Crystal record: Cu2CrF6 (P42/mnm)

The starting structure is that of Li2TiF6 (P42/mnm), with Ti replaced by Cr, and Li replaced by Cu.

VASP relaxed the atoms and the lattice in PBE+U, with PBE PAW potentials (F, Cr_pv, Cu), a 520 eV cutoff, Gaussian smearing of 0.05 eV, U = 3.7 eV on Cr d and 5×5×3 k-points along the computed cell's own vectors. r2SCAN was run once at that geometry, with no U, from the same starting spins. Its potential for Cr has the 3p shell in the core. The spins are collinear and spin–orbit coupling is left out, so no moment has an orbital part. An atom's moment is the part within a sphere round it, so the atoms' moments needn't add up to the cell's. In a test, such moments on V to Ni lay typically 0.2 to 0.4 μB from measured ordered moments. In a test, a search of spin orders like the one below ended with antiparallel spins for three in four known antiferromagnets, and with parallel ones for seven in eight ferromagnets.

Computing times, on virtual CPUs of a shared Intel Xeon server
Method | k-points | Work | Runs | Total CPU time
PBE+U (VASP) | 5×5×3 | 1 cell of 18 atoms, relaxed | 5 | 2.4 h
r2SCAN (VASP) | 5×5×3 | 1 cell of 18 atoms, fixed geometry | 1 | 85 min
A total includes any relaxation, mostly from another method's geometry, and further runs for band edges, spin states, other properties or references, whose cells and meshes can differ.

In a metal, r2SCAN tends to overstate moments. The PBE+U formation energy is against the pure elements, each relaxed by the same method but with no U on Cr. It includes the fitted corrections of Wang et al. (2021) that the Materials Project uses: −0.462 eV for each F and −1.999 eV for each Cr. In a test on known compounds, such values lay typically 0.05 eV per atom from measured enthalpies, and over 0.18 in one case of ten. It doesn't show whether the crystal is stable against other compounds.

The crystal is tetragonal (P42/mnm). Its 18-atom cell in extended XYZ format, in Å:
18
Lattice="4.7875 0 0 0 4.7875 0 0 0 9.6488" pbc="T T T"
F 1.016 3.771 4.824
F 3.318 3.318 6.31
F 1.377 1.377 0
F 3.41 3.41 0
F 3.771 1.016 4.824
F 0.924 3.864 8.163
F 1.47 1.47 3.339
F 3.318 3.318 3.339
F 3.864 0.924 8.163
F 3.864 0.924 1.486
F 0.924 3.864 1.486
F 1.47 1.47 6.31
Cr 0 0 0
Cr 2.394 2.394 4.824
Cu 0 0 3.245
Cu 2.394 2.394 8.069
Cu 2.394 2.394 1.58
Cu 0 0 6.404

Spin moments in μB, in the same order of atoms:
PBE+U: 0.02 0.02 0.02 0.02 0.02 0.02 0.02 0.02 0.02 0.02 0.02 0.02 2.96 2.96 0.42 0.42 0.42 0.42
r2SCAN: 0.02 0.00 0.02 0.02 0.02 0.00 0.00 0.00 0.00 0.00 0.00 0.00 2.90 2.90 0.12 0.12 0.12 0.12

Net spin moment of the 18-atom cell: PBE+U gives 8.00 μB, r2SCAN gives 6.58 μB
Formation energy: PBE+U gives −2.250 eV/atom
Volume: PBE+U gives 12.29 Å³ per atom

In PBE+U the state given has parallel spins, and no gap or one of under 0.1 eV. Its spins started with sizes of 4 μB on Cr and 1 μB on Cu. The crystal was first relaxed from a start with parallel spins, and two other patterns of signs were then tried at that geometry. The first state is the one given. The nearest other had antiparallel spins that cancel, and lay 18 meV per atom of Cr or Cu above it. An order that wasn't tried may lie lower. The relaxation kept the symmetry of the atoms and their starting spins. Any distortions of under 0.02 Å were then averaged out. r2SCAN reached another spin state than PBE+U did.